Relaxed structures: InSe

Sheets with different numbers of (001) layers were taken from layered InSe, stacked as in the bulk. Each sheet stands free in vacuum, and its atoms and in-plane lattice relaxed.

A sheet of InSe (C2/m), 1 layer, relaxed in PBE+D3 (CP2K):
4
Lattice="4.0791 0 0 -2.0395 5.5816 0 0 0 16.0856" pbc="T T F"
Se 2.04 2.422 6.329
In 0 1.355 7.71
In 2.04 4.227 8.376
Se 0 3.159 9.757

A sheet of InSe (C2/m), 2 layers, relaxed in PBE+D3 (CP2K):
8
Lattice="4.0992 0 0 -2.0496 5.719 0 0 0 20.2964" pbc="T T F"
Se 2.05 2.527 6.068
In 0 1.454 7.452
In 2.05 4.428 8.013
Se 0 3.36 9.391
Se 2.05 0.821 10.905
In 2.05 5.472 12.284
In 2.05 2.727 12.844
Se 0 1.654 14.228

A sheet of InSe (C2/m), 4 layers, relaxed in PBE+D3 (CP2K):
16
Lattice="4.1162 0 0 -2.0581 5.7935 0 0 0 28.7181" pbc="T T F"
Se 2.058 2.67 5.652
In 0 1.592 7.031
In 2.058 4.613 7.562
Se 0 3.54 8.936
Se 2.058 0.94 10.398
In 2.058 5.678 11.792
In 2.058 2.922 12.241
Se 0 1.866 13.634
Se 0 5.047 15.084
In 2.058 3.991 16.477
In 2.058 1.235 16.926
Se 0 0.179 18.32
Se 0 3.373 19.782
In 2.058 2.3 21.156
In 0 5.32 21.688
Se 2.058 4.243 23.066
